Relaxed structures: Ni2CuZn5

In Ni2CuZn5, every Ni atom was replaced by Pd, Ir or Pt. Each began in the structure of Ni2CuZn5, and the atoms and the lattice relaxed within its symmetry.

Ni2CuZn5 (I4/mmm), relaxed in SG4 (VASP):
{"group": "I4/mmm", "cell": {"a": 5.261, "c": 7.074}, "sites": [["Cu", "2a", 0, 0, 0], ["Ni", "4c", 0, 0.5, 0], ["Zn", "2b", 0, 0, 0.5], ["Zn", "8f", 0.25, 0.25, 0.25]]}

Ni2CuZn5 (I4/mmm), relaxed in LDA (VASP):
{"group": "I4/mmm", "cell": {"a": 5.192, "c": 6.982}, "sites": [["Cu", "2a", 0, 0, 0], ["Ni", "4c", 0, 0.5, 0], ["Zn", "2b", 0, 0, 0.5], ["Zn", "8f", 0.25, 0.25, 0.25]]}

Ni2CuZn5 (I4/mmm), relaxed in r2SCAN+rVV10 (our DFT code):
{"group": "I4/mmm", "cell": {"a": 5.251, "c": 7.036}, "sites": [["Cu", "2a", 0, 0, 0], ["Ni", "4c", 0, 0.5, 0], ["Zn", "2b", 0, 0, 0.5], ["Zn", "8f", 0.25, 0.25, 0.25]]}

Ni2CuZn5 (I4/mmm), relaxed in HSE06 (our DFT code):
{"group": "I4/mmm", "cell": {"a": 5.34, "c": 7.135}, "sites": [["Cu", "2a", 0, 0, 0], ["Ni", "4c", 0, 0.5, 0], ["Zn", "2b", 0, 0, 0.5], ["Zn", "8f", 0.25, 0.25, 0.25]]}

Ni2CuZn5 (I4/mmm), relaxed in vdW-DF-cx (SIESTA):
{"group": "I4/mmm", "cell": {"a": 5.319, "c": 6.769}, "sites": [["Cu", "2a", 0, 0, 0], ["Ni", "4c", 0, 0.5, 0], ["Zn", "2b", 0, 0, 0.5], ["Zn", "8f", 0.25, 0.25, 0.25]]}

Pd2CuZn5 (I4/mmm), relaxed in PBEsol (our DFT code):
{"group": "I4/mmm", "cell": {"a": 5.417, "c": 7.296}, "sites": [["Cu", "2a", 0, 0, 0], ["Pd", "4c", 0, 0.5, 0], ["Zn", "2b", 0, 0, 0.5], ["Zn", "8f", 0.25, 0.25, 0.25]]}

Pd2CuZn5 (I4/mmm), relaxed in SG4 (VASP):
{"group": "I4/mmm", "cell": {"a": 5.422, "c": 7.317}, "sites": [["Cu", "2a", 0, 0, 0], ["Pd", "4c", 0, 0.5, 0], ["Zn", "2b", 0, 0, 0.5], ["Zn", "8f", 0.25, 0.25, 0.25]]}

Pd2CuZn5 (I4/mmm), relaxed in LDA (VASP):
{"group": "I4/mmm", "cell": {"a": 5.358, "c": 7.24}, "sites": [["Cu", "2a", 0, 0, 0], ["Pd", "4c", 0, 0.5, 0], ["Zn", "2b", 0, 0, 0.5], ["Zn", "8f", 0.25, 0.25, 0.25]]}

Pd2CuZn5 (I4/mmm), relaxed in r2SCAN+rVV10 (our DFT code):
{"group": "I4/mmm", "cell": {"a": 5.427, "c": 7.279}, "sites": [["Cu", "2a", 0, 0, 0], ["Pd", "4c", 0, 0.5, 0], ["Zn", "2b", 0, 0, 0.5], ["Zn", "8f", 0.25, 0.25, 0.25]]}

Pd2CuZn5 (I4/mmm), relaxed in HSE06 (our DFT code):
{"group": "I4/mmm", "cell": {"a": 5.511, "c": 7.382}, "sites": [["Cu", "2a", 0, 0, 0], ["Pd", "4c", 0, 0.5, 0], ["Zn", "2b", 0, 0, 0.5], ["Zn", "8f", 0.25, 0.25, 0.25]]}

Pd2CuZn5 (I4/mmm), relaxed in vdW-DF-cx (SIESTA):
{"group": "I4/mmm", "cell": {"a": 5.416, "c": 7.315}, "sites": [["Cu", "2a", 0, 0, 0], ["Pd", "4c", 0, 0.5, 0], ["Zn", "2b", 0, 0, 0.5], ["Zn", "8f", 0.25, 0.25, 0.25]]}

Ir2CuZn5 (I4/mmm), relaxed in SG4 (VASP):
{"group": "I4/mmm", "cell": {"a": 5.328, "c": 7.434}, "sites": [["Cu", "2a", 0, 0, 0], ["Ir", "4c", 0, 0.5, 0], ["Zn", "2b", 0, 0, 0.5], ["Zn", "8f", 0.25, 0.25, 0.25]]}

Ir2CuZn5 (I4/mmm), relaxed in LDA (VASP):
{"group": "I4/mmm", "cell": {"a": 5.28, "c": 7.375}, "sites": [["Cu", "2a", 0, 0, 0], ["Ir", "4c", 0, 0.5, 0], ["Zn", "2b", 0, 0, 0.5], ["Zn", "8f", 0.25, 0.25, 0.25]]}

Ir2CuZn5 (I4/mmm), relaxed in r2SCAN+rVV10 (our DFT code):
{"group": "I4/mmm", "cell": {"a": 5.325, "c": 7.411}, "sites": [["Cu", "2a", 0, 0, 0], ["Ir", "4c", 0, 0.5, 0], ["Zn", "2b", 0, 0, 0.5], ["Zn", "8f", 0.25, 0.25, 0.25]]}

Ir2CuZn5 (I4/mmm), relaxed in vdW-DF-cx (SIESTA):
{"group": "I4/mmm", "cell": {"a": 5.311, "c": 7.423}, "sites": [["Cu", "2a", 0, 0, 0], ["Ir", "4c", 0, 0.5, 0], ["Zn", "2b", 0, 0, 0.5], ["Zn", "8f", 0.25, 0.25, 0.25]]}

Pt2CuZn5 (I4/mmm), relaxed in PBEsol (our DFT code):
{"group": "I4/mmm", "cell": {"a": 5.388, "c": 7.445}, "sites": [["Cu", "2a", 0, 0, 0], ["Pt", "4c", 0, 0.5, 0], ["Zn", "2b", 0, 0, 0.5], ["Zn", "8f", 0.25, 0.25, 0.25]]}

Pt2CuZn5 (I4/mmm), relaxed in SG4 (VASP):
{"group": "I4/mmm", "cell": {"a": 5.396, "c": 7.447}, "sites": [["Cu", "2a", 0, 0, 0], ["Pt", "4c", 0, 0.5, 0], ["Zn", "2b", 0, 0, 0.5], ["Zn", "8f", 0.25, 0.25, 0.25]]}

Pt2CuZn5 (I4/mmm), relaxed in LDA (VASP):
{"group": "I4/mmm", "cell": {"a": 5.335, "c": 7.408}, "sites": [["Cu", "2a", 0, 0, 0], ["Pt", "4c", 0, 0.5, 0], ["Zn", "2b", 0, 0, 0.5], ["Zn", "8f", 0.25, 0.25, 0.25]]}

Pt2CuZn5 (I4/mmm), relaxed in r2SCAN+rVV10 (our DFT code):
{"group": "I4/mmm", "cell": {"a": 5.404, "c": 7.409}, "sites": [["Cu", "2a", 0, 0, 0], ["Pt", "4c", 0, 0.5, 0], ["Zn", "2b", 0, 0, 0.5], ["Zn", "8f", 0.25, 0.25, 0.25]]}

Pt2CuZn5 (I4/mmm), relaxed in HSE06 (our DFT code):
{"group": "I4/mmm", "cell": {"a": 5.48, "c": 7.482}, "sites": [["Cu", "2a", 0, 0, 0], ["Pt", "4c", 0, 0.5, 0], ["Zn", "2b", 0, 0, 0.5], ["Zn", "8f", 0.25, 0.25, 0.25]]}

Pt2CuZn5 (I4/mmm), relaxed in vdW-DF-cx (SIESTA):
{"group": "I4/mmm", "cell": {"a": 5.4, "c": 7.412}, "sites": [["Cu", "2a", 0, 0, 0], ["Pt", "4c", 0, 0.5, 0], ["Zn", "2b", 0, 0, 0.5], ["Zn", "8f", 0.25, 0.25, 0.25]]}

Ir2CuZn5 (I4/mmm), held on the lattice of Ni2CuZn5, relaxed in r2SCAN (our DFT code):
{"group": "I4/mmm", "cell": {"a": 5.276, "c": 7.06}, "sites": [["Cu", "2a", 0, 0, 0], ["Ir", "4c", 0, 0.5, 0], ["Zn", "2b", 0, 0, 0.5], ["Zn", "8f", 0.25, 0.25, 0.25]]}

Ir2CuZn5 (I4/mmm), held on the lattice of Ni2CuZn5, relaxed in PBEsol (our DFT code):
{"group": "I4/mmm", "cell": {"a": 5.248, "c": 7.058}, "sites": [["Cu", "2a", 0, 0, 0], ["Ir", "4c", 0, 0.5, 0], ["Zn", "2b", 0, 0, 0.5], ["Zn", "8f", 0.25, 0.25, 0.25]]}

Ir2CuZn5 (I4/mmm), held on the lattice of Ni2CuZn5, relaxed in SG4 (VASP):
{"group": "I4/mmm", "cell": {"a": 5.261, "c": 7.074}, "sites": [["Cu", "2a", 0, 0, 0], ["Ir", "4c", 0, 0.5, 0], ["Zn", "2b", 0, 0, 0.5], ["Zn", "8f", 0.25, 0.25, 0.25]]}

Ir2CuZn5 (I4/mmm), held on the lattice of Ni2CuZn5, relaxed in LDA (VASP):
{"group": "I4/mmm", "cell": {"a": 5.193, "c": 6.981}, "sites": [["Cu", "2a", 0, 0, 0], ["Ir", "4c", 0, 0.5, 0], ["Zn", "2b", 0, 0, 0.5], ["Zn", "8f", 0.25, 0.25, 0.25]]}

Ir2CuZn5 (I4/mmm), held on the lattice of Ni2CuZn5, relaxed in r2SCAN+rVV10 (our DFT code):
{"group": "I4/mmm", "cell": {"a": 5.251, "c": 7.036}, "sites": [["Cu", "2a", 0, 0, 0], ["Ir", "4c", 0, 0.5, 0], ["Zn", "2b", 0, 0, 0.5], ["Zn", "8f", 0.25, 0.25, 0.25]]}

Ir2CuZn5 (I4/mmm), held on the lattice of Ni2CuZn5, relaxed in HSE06 (our DFT code):
{"group": "I4/mmm", "cell": {"a": 5.34, "c": 7.134}, "sites": [["Cu", "2a", 0, 0, 0], ["Ir", "4c", 0, 0.5, 0], ["Zn", "2b", 0, 0, 0.5], ["Zn", "8f", 0.25, 0.25, 0.25]]}

Ir2CuZn5 (I4/mmm), held on the lattice of Ni2CuZn5, relaxed in vdW-DF-cx (SIESTA):
{"group": "I4/mmm", "cell": {"a": 5.318, "c": 6.773}, "sites": [["Cu", "2a", 0, 0, 0], ["Ir", "4c", 0, 0.5, 0], ["Zn", "2b", 0, 0, 0.5], ["Zn", "8f", 0.25, 0.25, 0.25]]}
